Relaxed structures: Fe4N

In Fe4N, every Fe atom was replaced by Co or Ni. Each began in the structure of Fe4N, and the atoms and the lattice relaxed within its symmetry.

Fe4N (P-43m), spin-polarized, unstable to distortion according to a learned potential, relaxed in PBE (Quantum ESPRESSO):
{"group": "P-43m", "cell": {"a": 3.839}, "sites": [["Fe", "4e", 0.2672, 0.2672, 0.2672], ["N", "1a", 0, 0, 0]]}

Co4N (P-43m), spin-polarized, unstable to distortion according to a learned potential, relaxed in PBE (Quantum ESPRESSO):
{"group": "P-43m", "cell": {"a": 3.742}, "sites": [["Co", "4e", 0.2723, 0.2723, 0.2723], ["N", "1a", 0, 0, 0]]}
